Computed properties of WMoO6 (P4/n)

The starting structure is that of WO3 (P4/ncc), with 1/2 of the W replaced by Mo in one ordered arrangement.

Method
PBE: plane-wave DFT (VASP), gave the structure
HSE06@PBE: hybrid DFT (GPAW), at the PBE geometry
PET-OMat-S: machine-learned potential, relaxed for itself

Computing times, on virtual CPUs of a shared server
Method | k-points | One run
PBE (VASP) | 5×5×3 | not given
HSE06@PBE (GPAW) | 3×3×2 | 2.6 min on 6 CPUs
PET-OMat-S | n/a | under 1 s on 1 CPU
One run is the wall time to compute the 16-atom cell from scratch, at fixed geometry with those k-points, plus any analysis of its bands, orbitals and charges, which differs between methods.

Spin-orbit coupling is left out of the properties listed below, though the crystal holds W.

Structure
The crystal is tetragonal (P4/n). Its primitive cell in POSCAR format:
WMoO6
1.0
5.2796 0 0
0 0 -5.2796
0 8.1544 0
O Mo W
12 2 2
Direct
0.2849 0.2838 0.7518
0.7849 0.7838 0.2482
0.2838 0.7151 0.2482
0.2151 0.2162 0.2482
0.7838 0.2151 0.7518
0.7151 0.7162 0.7518
0.2162 0.7849 0.7518
0.7162 0.2849 0.2482
0 0.5 0.9993
0.5 0 0.5018
0 0.5 0.4982
0.5 0 0.0007
0 0.5 0.2109
0.5 0 0.7891
0 0.5 0.7126
0.5 0 0.2874

Mo has 5 O at 1.73 to 1.90 Å; W has 6 O at 1.75 to 2.34 Å.

Properties
Property | Method and value
Band gap (eV) | PBE gives 0.53, HSE06@PBE gives 2.16
Formation energy (eV/atom) | PBE gives −2.058
Volume per atom (Å³) | PBE gives 14.21, PET-OMat-S gives 14.11
Highest TO phonon at Γ (cm⁻¹) | PBE gives 1013, PET-OMat-S gives 983

In PBE the gap is direct; the valence edge is mainly O p; the conduction edge is mainly Mo d and W d. mBJ in the program VASP has no result, as it failed a test of convergence.

Stability
At 0 K, PBE finds it unstable, with imaginary vibration at the zone centre (down to 204i cm⁻¹).